Relaxed structures: AgCuAl

A uniaxial stress strained AgCuAl along [001]. Positive strain is tensile. Indices refer to the conventional cell of the ordered crystal (Imm2). On the tetragonal axes of the simpler crystal in which Al and Cu aren't told apart, [001] is of the type <001>. The atoms and the rest of the lattice relaxed, so that the only stress is the imposed one.

AgCuAl (Imm2), unstable to distortion according to a learned potential, relaxed in PBE (VASP):
{"group": "Imm2", "cell": {"a": 3.123, "b": 3.199, "c": 8.887}, "sites": [["Ag", "2a", 0, 0, 0.3335], ["Al", "2a", 0, 0, 0.6539], ["Cu", "2a", 0, 0, 0.0127]]}

AgCuAl (Imm2), +1% uniaxial strain along [001], relaxed in PBE (VASP):
{"group": "I4mm", "cell": {"a": 3.148, "c": 8.972}, "sites": [["Ag", "2a", 0, 0, 0.3335], ["Al", "2a", 0, 0, 0.6537], ["Cu", "2a", 0, 0, 0.0128]]}

AgCuAl (Imm2), +2% uniaxial strain along [001], relaxed in PBE (VASP):
{"group": "I4mm", "cell": {"a": 3.135, "c": 9.061}, "sites": [["Ag", "2a", 0, 0, 0.3337], ["Al", "2a", 0, 0, 0.6534], ["Cu", "2a", 0, 0, 0.0129]]}

AgCuAl (Imm2), +3% uniaxial strain along [001], relaxed in PBE (VASP):
{"group": "I4mm", "cell": {"a": 3.122, "c": 9.15}, "sites": [["Ag", "2a", 0, 0, 0.3338], ["Al", "2a", 0, 0, 0.6532], ["Cu", "2a", 0, 0, 0.013]]}

AgCuAl (Imm2), +3% uniaxial strain along [001], other dimensions held, relaxed in PBE (VASP):
{"group": "Imm2", "cell": {"a": 3.12, "b": 3.203, "c": 9.15}, "sites": [["Ag", "2a", 0, 0, 0.3337], ["Al", "2a", 0, 0, 0.6529], ["Cu", "2a", 0, 0, 0.0133]]}
